Relaxed structures: Mg3Zn3SSe5

Films of Mg3Zn3SSe5 with (010) faces were cut to different thicknesses. Each has the bulk's composition, and bare surfaces. Indices refer to the conventional cell of the ordered crystal (Cm). The in-plane lattice was held at the bulk's, and all atoms relaxed.

Mg3Zn3SSe5 (Cm), relaxed in PBE (VASP):
{"group": "Cm", "cell": {"a": 7.11, "b": 12.32, "c": 7.142, "beta": 109.36}, "sites": [["Mg", "2a", 0.1622, 0.5, 0.9849], ["Mg", "4b", 0.1667, 0.167, 0.0018], ["S", "2a", 0.0381, 0.5, 0.6155], ["Se", "2a", 0.043, 0, 0.1348], ["Se", "4b", 0.0395, 0.1673, 0.6174], ["Se", "4b", 0.0456, 0.3356, 0.1344], ["Zn", "2a", 0.1772, 0, 0.5031], ["Zn", "4b", 0.1629, 0.3395, 0.5023]]}

The (010) surface of Mg3Zn3SSe5 (Cm), 6.2 Å film, relaxed in PBE (VASP):
12
Lattice="7.1419 0 0 -2.3573 6.708 0 0 0 17.1211" pbc="T T F"
Se 3.922 6.391 6.328
Se 1.621 3.136 6.418
Mg -0.668 2.141 6.798
Zn 1.808 5.477 7.021
Zn 2.582 2.287 8.561
Se 4.959 3.144 8.561
Mg 5.102 5.729 8.561
S 0.359 6.536 8.561
Zn 1.808 5.477 10.1
Mg -0.668 2.141 10.323
Se 1.621 3.136 10.703
Se 3.922 6.391 10.793

The (010) surface of Mg3Zn3SSe5 (Cm), 12.3 Å film, relaxed in PBE (VASP):
24
Lattice="7.1419 0 0 -2.3573 6.708 0 0 0 23.2809" pbc="T T F"
Se 3.936 6.357 6.233
Se 1.669 3.123 6.471
Mg -0.58 2.056 6.882
Zn 1.887 5.455 7.123
Mg -1.942 5.656 8.362
Zn 2.697 2.22 8.518
Se 5.034 3.101 8.583
S 0.408 6.5 8.604
Se 3.89 6.439 10.48
Se 1.582 3.133 10.621
Zn 1.52 5.663 10.588
Mg 6.267 2.285 10.688
Mg 5.088 5.639 12.593
Zn 2.698 2.309 12.693
Se 0.403 6.487 12.66
Se 5.069 3.085 12.801
S 1.587 3.146 14.677
Se 3.856 6.455 14.698
Zn 1.518 5.574 14.762
Mg -0.763 2.302 14.919
Zn 3.066 2.101 16.158
Mg -1.759 5.41 16.399
Se 0.491 6.477 16.81
Se 5.115 3.003 17.048

The (010) surface of Mg3Zn3SSe5 (Cm), 18.5 Å film, relaxed in PBE (VASP):
36
Lattice="7.1419 0 0 -2.3573 6.708 0 0 0 29.4408" pbc="T T F"
Se 3.95 6.331 6.233
Se 1.687 3.106 6.488
Mg -0.568 2.038 6.846
Zn 1.903 5.439 7.14
Mg -1.923 5.642 8.366
Zn 2.706 2.204 8.544
Se 5.044 3.086 8.536
S 0.427 6.483 8.626
Se 3.919 6.419 10.49
Mg 6.293 2.267 10.618
Zn 1.549 5.644 10.602
Se 1.603 3.116 10.65
Mg 5.121 5.631 12.618
Se 5.069 3.083 12.694
Se 0.431 6.48 12.683
Zn 2.718 2.298 12.752
Mg -0.727 2.301 14.72
S 1.618 3.134 14.72
Zn 1.59 5.55 14.72
Se 3.908 6.446 14.72
Zn 2.718 2.298 16.689
Se 5.069 3.083 16.747
Mg 5.121 5.631 16.823
Se 0.431 6.48 16.758
Mg 6.293 2.267 18.823
Se 1.603 3.116 18.79
Zn 1.549 5.644 18.839
Se 3.919 6.419 18.95
S 0.427 6.483 20.815
Zn 2.706 2.204 20.897
Se 5.044 3.086 20.904
Mg -1.923 5.642 21.075
Zn 1.903 5.439 22.301
Mg -0.568 2.038 22.594
Se 1.687 3.106 22.953
Se 3.95 6.331 23.208
